Computed properties of MgAg2SiS4 (Pmn21)

This crystal was built from MgCu2SiS4 (Pmn21) by replacing Cu by Ag.

How was it computed?
PBE: plane-wave DFT (our DFT code), gave the structure
PBE0: hybrid DFT (VASP), at the PBE geometry
PET-OMat-S: machine-learned potential, relaxed for itself
r2SCAN+D4: meta-GGA DFT (our DFT code), relaxed for itself

Computing times, on virtual CPUs of a shared Intel Xeon (Granite Rapids) server
Method | k-points | One run
PBE (our DFT code) | 3×4×4 | 4.1 min on 1 CPU
r2SCAN+D4 (our DFT code) | 3×4×4 | 82 s on 1 CPU
PBE0 (VASP) | 2×2×2 | not given
PET-OMat-S | n/a | under 1 s on 1 CPU
One run is the wall time to compute the 16-atom cell from scratch, at fixed geometry with those k-points, plus any analysis of its bands, orbitals and charges, which differs between methods.

The formation energy's elemental references include the S8 molecule.

Where are the atoms?
Orthorhombic, Pmn21 (No. 31), with a = 7.652 Å, b = 7.032 Å, c = 6.573 Å
Mg 2a (0, 0.358, 0.492)
Si 2a (0, 0.673, 0.997)
S 4b (0.270, 0.175, 0.398), 2a (0, 0.668, 0.323), 2a (0, 0.392, 0.870)
Ag 4b (0.242, 0.176, 0.014)

Mg has 4 S at 2.45 to 2.51 Å; Si has 4 S at 2.14 to 2.16 Å; Ag has 4 S at 2.53 to 2.59 Å.

What does the calculation predict?
Property | Method and value
Band gap (eV) | PBE gives 1.58, PBE0 gives 3.47, r2SCAN+D4 gives 2.19
Formation energy (eV/atom) | PBE gives −0.662, PET-OMat-S gives −0.661
Volume per atom (Å³) | PBE gives 22.10, PET-OMat-S gives 22.08, r2SCAN+D4 gives 21.35
Bulk modulus (GPa) | PBE gives 55, PET-OMat-S gives 55
Harmonic-mean electron mass (m_e) | PBE gives 0.228, r2SCAN+D4 gives 0.256
Harmonic-mean hole mass (m_e) | PBE gives 1.06, r2SCAN+D4 gives 1.03
Shear modulus (GPa) | PBE gives 17, PET-OMat-S gives 18

In PBE the gap is direct; the valence edge is mainly S p and Ag d; the conduction edge is mainly Ag s and S s.

What is known of its stability?
At 0 K, PBE finds no imaginary vibration at the zone centre.